Relaxed structures: CuFeBr2I2

In CuFeBr2I2, every Fe atom was replaced by Co or Ru. Each began in the structure of CuFeBr2I2, and the atoms and the lattice relaxed within its symmetry.

CuFeBr2I2 (P1), spin-polarized, relaxed in r2SCAN:
12
Lattice="-6.0027 0.0054 0.0002 0.0491 -6.0265 -0.008 -0.2366 -0.3585 11.1694" pbc="T T T"
Cu -0.002 -0.02 0.004
Br -4.625 -4.531 1.38
I -1.452 -1.633 1.395
Fe -5.947 -3.155 2.788
I -1.486 -4.653 4.182
Br -4.561 -1.838 4.189
Cu -3.097 -3.21 5.584
I -4.547 -4.823 6.975
Br -1.766 -1.7 6.968
Fe -3.088 -0.324 8.376
Br -1.653 -5.033 9.77
I -4.63 -1.816 9.771

CuCoBr2I2 (P1), spin-polarized, relaxed in PBEsol:
12
Lattice="-5.7365 -0.0079 0.0081 0.0339 -5.7622 0.0088 -0.2413 -0.3738 10.8348" pbc="T T T"
Cu -0.012 -0.027 0.006
Br -4.364 -4.332 1.341
I -1.476 -1.568 1.385
Co -5.703 -3.038 2.718
I -1.395 -4.537 4.069
Br -4.372 -1.712 4.066
Cu -2.984 -3.098 5.432
I -4.448 -4.64 6.811
Br -1.634 -1.634 6.75
Co -2.973 -0.34 8.126
Br -1.607 -4.776 9.484
I -4.401 -1.847 9.487
